Relaxed structures: Co

One point defect at a time was put into pure Co: Co vacancy; Co interstitial. The perfect cell has 27 atoms. Its lattice was held, and the atoms relaxed.

A neutral Co vacancy in Co (Fm-3m), 27-atom cell, spin-polarized, relaxed in PBEsol (VASP):
{"group": "Fm-3m", "cell": {"a": 10.386}, "sites": [["Co", "24e", 0, 0, 0.3327], ["Co", "32f", 0.1666, 0.1666, 0.3334], ["Co", "48h", 0, 0.1662, 0.1662]]}
